Computed properties of Li2Au2SeS (C2/m)

Li2Au2SeS was built from KAuSe (Cmcm) by replacing K by Li, then making a 2 + 2 superlattice of Se and S (001) planes.

Method
We optimised the atoms and lattice with plane-wave HSE06 in VASP, keeping the symmetry. For comparison we relaxed it with r2SCAN (VASP) and the machine-learned potential PET-OMAD-S.

Computing times, on virtual CPUs of a shared Intel Xeon server
Method | k-points | One run
HSE06 (VASP) | 4×4×2 | 9.5 min on 16 CPUs
r2SCAN (VASP) | 5×5×2 | 4.7 min on 2 CPUs
rSCAN (VASP) | 5×5×2 | 7.7 min on 1 CPU
TM (VASP) | 5×5×2 | 6.4 min on 1 CPU
M05 (VASP) | 3×3×1 | 5.3 min on 2 CPUs
PET-OMAD-S | n/a | under 1 s on 1 CPU
One run is the wall time to compute the 12-atom cell from scratch, at fixed geometry with those k-points, plus any analysis of its bands, orbitals and charges, which differs between methods. Semilocal runs correct the energies, forces and stresses of HSE06 (VASP) for a coarse k-mesh, and a single run's time leaves them out.

The formation energy's elemental references include the S8 molecule. The HSE06 k-mesh is coarse, which can put its gap about 0.05 eV off.

Structure
The crystal is monoclinic (C2/m). Its primitive cell in POSCAR format:
Li2Au2SeS
1.0
1.9507 -4.1994 0
-5.7814 -0.1328 -0.0095
-0.0194 -0.009 -11.7174
Li S Se Au
4 2 2 4
Direct
0.7478 0.4957 0.6165
0.7651 0.5303 0.1371
0.2349 0.4697 0.8629
0.2522 0.5043 0.3835
0.1743 0.3487 0.6209
0.8257 0.6513 0.3791
0.181 0.362 0.1279
0.819 0.638 0.8721
0.0015 0.0031 0.7459
0.9985 0.9969 0.2541
0 0 0
0 0 0.5

Stability
At 0 K, PET-OMAD-S finds no imaginary vibration in a supercell of 48 atoms.

Properties
Band gap (eV): HSE06 gives 1.81, r2SCAN gives 1.22
Formation energy (eV/atom): HSE06 gives −0.737, r2SCAN gives −0.742, PET-OMAD-S gives −0.605
Volume per atom (Å³): HSE06 gives 23.96, r2SCAN gives 23.49, PET-OMAD-S gives 23.13
Bulk modulus (GPa): PET-OMAD-S gives 27
Harmonic-mean electron mass (m_e): r2SCAN gives 0.473
Harmonic-mean hole mass (m_e): r2SCAN gives 0.44

In HSE06 the gap is indirect; the valence edge is mainly Au d. M05 typically makes a semiconductor's gap 0.8 eV too wide. The hybrid M05 in the program VASP disagrees on the band gap, giving 2.86 eV.